Monoclinic Pt2AgB from first principles

The starting structure is a calculated one from the Alexandria database (agm003635531).

r2SCAN: meta-GGA DFT (our DFT code), gave the structure
PBEsol: plane-wave DFT (our DFT code), relaxed for itself
PET-OMat-S: machine-learned potential, relaxed for itself

Computing times, on virtual CPUs of a shared AMD EPYC server
Method | k-points | One run
r2SCAN (our DFT code) | 13×7×6 | 2 min on 1 CPU
r2SCAN (VASP) | 13×7×6 | not given
PBEsol (our DFT code) | 13×7×6 | 86 s on 1 CPU
r2SCAN+SOC (our DFT code) | 13×7×6 | 83 s on 4 CPUs
HSE06 (our DFT code) | 12×7×6 | 61 s on 8 CPUs
HSEsol (our DFT code) | 12×7×6 | 48 s on 8 CPUs
PET-OMat-S | n/a | under 1 s on 1 CPU
One run is the wall time to compute the 8-atom cell from scratch, at fixed geometry with those k-points, plus any analysis of its bands, orbitals and charges, which differs between methods.

To within 0.02 Å, the relaxed crystal has the higher symmetry Cmcm. In a test of crystals so near a higher symmetry, about one in twenty had stopped over 1 meV per atom short of its minimum. The density of states is a broadened average over interpolated bands, and can be 20% or more from the value at the Fermi level itself.

The crystal is monoclinic (P21/m). Its primitive cell in extended XYZ format, in Å:
8
Lattice="2.886 -0.0011 0 0 0 -5.5968 -1.4456 6.8605 0" pbc="T T T"
B -0.002 3.877 -1.399
B 1.443 2.982 -4.198
Ag 1.443 0.05 -1.399
Ag -0.002 6.81 -4.198
Pt -0.001 2.159 -2.791
Pt 1.441 4.7 -2.806
Pt 1.441 4.7 -5.589
Pt -0.001 2.159 -0.007

Property | r2SCAN | PBEsol | PET-OMat-S
Formation energy (eV/atom) | −0.214 | −0.202 | −0.192
Volume per atom (Å³) | 13.85 | 13.53 | 14.14
Bulk modulus (GPa) | n/a | 203 | 162
Density of states at E_F (states/eV per atom) | 0.24 | 0.25 | n/a
Shear modulus (GPa) | n/a | 59 | 41
Debye temperature from elasticity (K) | n/a | 273 | 230
Highest phonon at Γ (cm⁻¹) | n/a | 623 | 576

It has no band gap in r2SCAN. It has none in HSE06 or HSEsol either.

At 0 K, PBEsol finds no imaginary vibration at the zone centre.